Relaxed structures: Sc2AlN3

In Sc2AlN3 at 3 GPa, every Sc atom was replaced by Ga, Y, Lu or Bi. Each began in the structure of Sc2AlN3, and the atoms and the lattice relaxed at 3 GPa within its symmetry.

Sc2AlN3 (P-3m1), at 3 GPa, relaxed in PBEsol (SIESTA):
{"group": "P-3m1", "cell": {"a": 3.069, "c": 7.453}, "sites": [["Al", "1a", 0, 0, 0], ["N", "1b", 0, 0, 0.5], ["N", "2d", "1/3", "2/3", 0.1511], ["Sc", "2d", "1/3", "2/3", 0.675]]}

Ga2AlN3 (P-3m1), at 3 GPa, relaxed in PBE (VASP):
{"group": "P-3m1", "cell": {"a": 2.961, "c": 7.26}, "sites": [["Al", "1a", 0, 0, 0], ["Ga", "2d", "1/3", "2/3", 0.6701], ["N", "1b", 0, 0, 0.5], ["N", "2d", "1/3", "2/3", 0.1571]]}

Y2AlN3 (P-3m1), at 3 GPa, relaxed in PBE (VASP):
{"group": "P-3m1", "cell": {"a": 3.295, "c": 7.933}, "sites": [["Al", "1a", 0, 0, 0], ["N", "1b", 0, 0, 0.5], ["N", "2d", "1/3", "2/3", 0.1396], ["Y", "2d", "1/3", "2/3", 0.6821]]}

Lu2AlN3 (P-3m1), at 3 GPa, relaxed in PBE (VASP):
{"group": "P-3m1", "cell": {"a": 3.226, "c": 7.804}, "sites": [["Al", "1a", 0, 0, 0], ["Lu", "2d", "1/3", "2/3", 0.6794], ["N", "1b", 0, 0, 0.5], ["N", "2d", "1/3", "2/3", 0.1426]]}

Bi2AlN3 (P-3m1), at 3 GPa, relaxed in PBE (VASP):
{"group": "P-3m1", "cell": {"a": 3.337, "c": 8.613}, "sites": [["Al", "1a", 0, 0, 0], ["Bi", "2d", "1/3", "2/3", 0.6831], ["N", "1b", 0, 0, 0.5], ["N", "2d", "1/3", "2/3", 0.1183]]}

Bi2AlN3 (P-3m1), at 3 GPa, relaxed in PBEsol (SIESTA):
{"group": "P-3m1", "cell": {"a": 3.336, "c": 8.572}, "sites": [["Al", "1a", 0, 0, 0], ["Bi", "2d", "1/3", "2/3", 0.6835], ["N", "1b", 0, 0, 0.5], ["N", "2d", "1/3", "2/3", 0.1178]]}
